Magnetic moments of Rb2Sb2Co2O7 (C2/m)

The starting structure is that of K2Sb2Al2O7 (P-3m1), with Al replaced by Co, and K replaced by Rb.

Method
VASP relaxed the atoms and the lattice in PBE+U, with PBE PAW potentials (O, Co, Rb_sv, Sb), a 520 eV cutoff, Gaussian smearing of 0.05 eV, U = 3.32 eV on Co d and 4×3×2 k-points along the computed cell's own vectors. r2SCAN was run once at that geometry, with no U, from the same starting spins. The spins are collinear and spin–orbit coupling is left out, so no moment has an orbital part. An atom's moment is the part within a sphere round it, so the atoms' moments needn't add up to the cell's. In a test, such moments on V to Ni lay typically 0.2 to 0.4 μB from measured ordered moments. In a test, a search of spin orders like the one below ended with antiparallel spins for three in four known antiferromagnets, and with parallel ones for seven in eight ferromagnets.

Computing times, on virtual CPUs of a shared server
Method | k-points | Work | Runs | Total CPU time
PBE+U (VASP) | 4×3×2 | 1 cell of 26 atoms, relaxed | 25 | 14 h
r2SCAN (VASP) | 4×3×2 | 1 cell of 26 atoms, fixed geometry | 1 | 76 min
A total includes any relaxation, mostly from another method's geometry, and further runs for band edges, spin states, other properties or references, whose cells and meshes can differ.

The PBE+U formation energy is against the pure elements, each relaxed by the same method but with no U on Co. It includes the fitted corrections of Wang et al. (2021) that the Materials Project uses: −0.687 eV for each O and −1.638 eV for each Co. In a test on known compounds, such values lay typically 0.05 eV per atom from measured enthalpies, and over 0.18 in one case of ten. It doesn't show whether the crystal is stable against other compounds.

Structure
The crystal is monoclinic (C2/m). Its 26-atom cell in JSON:
{"lattice_angstrom": [[-5.9673, 0.0, 0.0], [0.0, 0.2595, -8.6394], [0.0, -10.111, 0.31]], "species": ["O", "O", "O", "O", "O", "O", "O", "O", "O", "O", "O", "O", "O", "O", "Co", "Co", "Co", "Co", "Rb", "Rb", "Rb", "Rb", "Sb", "Sb", "Sb", "Sb"], "fractional": [[0.5, 0.7155, 0.6807], [0.0, 0.2845, 0.8193], [0.241, 0.2833, 0.5753], [0.741, 0.7167, 0.9247], [0.0, 0.0, 0.0], [0.259, 0.7167, 0.9247], [0.759, 0.2833, 0.5753], [0.0, 0.7155, 0.1807], [0.5, 0.2845, 0.3193], [0.741, 0.2833, 0.0753], [0.241, 0.7167, 0.4247], [0.5, 0.0, 0.5], [0.759, 0.7167, 0.4247], [0.259, 0.2833, 0.0753], [0.0, 0.7954, 0.0147], [0.0, 0.2046, 0.9853], [0.5, 0.7954, 0.5147], [0.5, 0.2046, 0.4853], [0.0, 0.5984, 0.6734], [0.5, 0.4016, 0.8266], [0.5, 0.5984, 0.1734], [0.0, 0.4016, 0.3266], [0.0, 0.1576, 0.648], [0.5, 0.8424, 0.852], [0.5, 0.1576, 0.148], [0.0, 0.8424, 0.352]]}

Spin moments in μB, in the same order of atoms:
PBE+U: −0.15 −0.15 0.13 0.13 0.00 0.13 0.13 0.15 0.15 −0.13 −0.13 0.00 −0.13 −0.13 2.94 −2.94 −2.94 2.94 0.00 0.00 0.00 0.00 0.01 0.01 −0.01 −0.01
r2SCAN: 0.17 0.17 −0.14 −0.14 0.00 −0.14 −0.14 −0.17 −0.17 0.14 0.14 0.00 0.14 0.14 −2.87 2.87 2.87 −2.87 0.00 0.00 0.00 0.00 −0.01 −0.01 0.01 0.01

Results
Property | Method and value
Net spin moment of the 26-atom cell | PBE+U gives 0.00 μB, r2SCAN gives 0.02 μB
Formation energy | PBE+U gives −1.660 eV/atom
Volume | PBE+U gives 20.03 Å³ per atom

In PBE+U the state given has antiparallel spins that cancel, and a gap at the computed k-points. Its spins started with sizes of 0.6 μB on Co. The cell was doubled to hold this order. The crystal was first relaxed from a start with parallel spins, and two other patterns of signs were then tried at that geometry. The lower lay 148 meV per atom of Co below the first state, so it was relaxed in its turn and is the one given. The first had parallel spins, with a net moment of 15.99 μB for this cell. An order that wasn't tried may lie lower. The relaxation kept the symmetry of the atoms and their starting spins. Any distortions of under 0.02 Å were then averaged out. The crystal started in the space group P-3m1 and ended in C2/m. That change may belong to this one state at 0 K, and need not be seen in a sample.